Computed properties of SnSi9C2 (P3m1)

The starting structure is that of Si (Fd-3m), with 1/12 of the Si replaced by Sn and 1/6 of the Si replaced by C in one ordered arrangement.

We optimised the atoms and lattice with plane-wave r2SCAN+rVV10 in VASP, keeping the symmetry. We then ran the hybrid HSE06 (VASP) on the result.

Computing times, on virtual CPUs of a shared Intel Xeon server
Method | k-points | One run
r2SCAN+rVV10 (VASP) | 10×10×2 | not given
r2SCAN (GPAW) | 10×10×2 | 3.5 min on 4 CPUs
rMS-RPBEl (VASP) | 10×10×2 | not given
HSE06 (VASP) | 10×10×2 | not given
One run is the wall time to compute the 12-atom cell from scratch, at fixed geometry with those k-points, plus any analysis of its bands, orbitals and charges, which differs between methods. HSE06 (VASP) takes its exact exchange from every second k-point along each axis.

A machine-learned potential finds that this structure, once disturbed, distorts and gains at least 327 meV per atom. The formation energy's elemental references include diamond-cubic C. HSE06 tends to make a metal's bands too wide and its moments too large, so a GGA is often nearer to measurement. The density of states is a broadened average over interpolated bands, and can be 20% or more from the value at the Fermi level itself.

data_SnSi9C2
_symmetry_space_group_name_H-M 'P3m1'
_symmetry_Int_Tables_number 156
_cell_length_a 3.784
_cell_length_b 3.784
_cell_length_c 18.175
_cell_angle_alpha 90
_cell_angle_beta 90
_cell_angle_gamma 120
loop_
_atom_site_label
_atom_site_fract_x
_atom_site_fract_y
_atom_site_fract_z
C1 0 0 0.1174
C2 0.6667 0.3333 0.0931
Si1 0.3333 0.6667 0.2644
Si2 0 0 0.22
Si3 0.6667 0.3333 0.4381
Si4 0.3333 0.6667 0.3935
Si5 0.6667 0.3333 0.566
Si6 0.3333 0.6667 0.8169
Si7 0 0 0.7728
Si8 0.6667 0.3333 0.9904
Si9 0.3333 0.6667 0.9461
Sn1 0 0 0.6312

Method | Formation energy (eV/atom) | Volume per atom (Å³) | Density of states within 0.4 eV of E_F (states/eV per atom)
r2SCAN+rVV10 | 0.653 | 18.78 | 0.13
HSE06 | n/a | n/a | 0.08

It has no band gap in r2SCAN+rVV10, and the states at the Fermi level are mainly Si p and C p. It has none in HSE06 either. The tight-binding model GFN1-xTB has no result, as it relaxes the parent to another structure.

In r2SCAN+rVV10 it is unstable against its elements.